Relaxed structures: TaMoS3Te

One point defect at a time was put into TaMoS3Te: Te-on-Mo antisite; Ta vacancy; Ta interstitial. The perfect cell has 24 atoms. Its lattice was held, and the atoms relaxed.

A neutral Te-on-Mo antisite in TaMoS3Te (P3m1), 24-atom cell, relaxed in PBE+D3(BJ):
{"group": "P3m1", "cell": {"a": 6.625, "c": 12.327}, "sites": [["Mo", "3d", 0.5007, 0.0014, 0.2353], ["S", "1a", 0, 0, 0.6312], ["S", "1a", 0, 0, 0.8841], ["S", "1b", "1/3", "2/3", 0.1201], ["S", "3d", 0.0004, 0.5002, 0.6306], ["S", "3d", 0.0013, 0.5007, 0.8828], ["S", "3d", 0.3766, 0.1883, 0.1011], ["Ta", "1b", "1/3", "2/3", 0.7565], ["Ta", "3d", 0.3322, 0.1661, 0.7575], ["Te", "1a", 0, 0, 0.1946], ["Te", "1b", "1/3", "2/3", 0.3903], ["Te", "3d", 0.3458, 0.1729, 0.4004]]}

A neutral Ta vacancy in TaMoS3Te (P3m1), 24-atom cell, relaxed in PBE+D3(BJ):
{"group": "P3m1", "cell": {"a": 6.625, "c": 12.327}, "sites": [["Mo", "1c", "2/3", "1/3", 0.2309], ["Mo", "3d", 0.1667, 0.3334, 0.2311], ["S", "1a", 0, 0, 0.1134], ["S", "1c", "2/3", "1/3", 0.633], ["S", "1c", "2/3", "1/3", 0.8788], ["S", "3d", 0.1711, 0.3421, 0.8825], ["S", "3d", 0.1716, 0.3431, 0.6282], ["S", "3d", 0.5001, 0.0002, 0.1135], ["Ta", "3d", 0.0144, 0.5072, 0.7561], ["Te", "1a", 0, 0, 0.3884], ["Te", "3d", 0.5003, 0.0005, 0.3885]]}

A neutral Ta interstitial in TaMoS3Te (P3m1), 24-atom cell, relaxed in PBE+D3(BJ) (doubtful: the result may have an error that comes from the set-up or the analysis):
{"group": "P3m1", "cell": {"a": 6.625, "c": 12.327}, "sites": [["Mo", "1c", "2/3", "1/3", 0.2208], ["Mo", "3d", 0.1651, 0.3302, 0.2258], ["S", "1a", 0, 0, 0.1064], ["S", "1c", "2/3", "1/3", 0.6223], ["S", "1c", "2/3", "1/3", 0.8775], ["S", "3d", 0.0119, 0.5059, 0.1032], ["S", "3d", 0.1526, 0.3053, 0.8727], ["S", "3d", 0.1704, 0.3408, 0.6178], ["Ta", "1a", 0, 0, 0.738], ["Ta", "1b", "1/3", "2/3", 0.9554], ["Ta", "3d", 0.5011, 0.0022, 0.7497], ["Te", "1a", 0, 0, 0.3849], ["Te", "3d", 0.502, 0.0041, 0.3811]]}
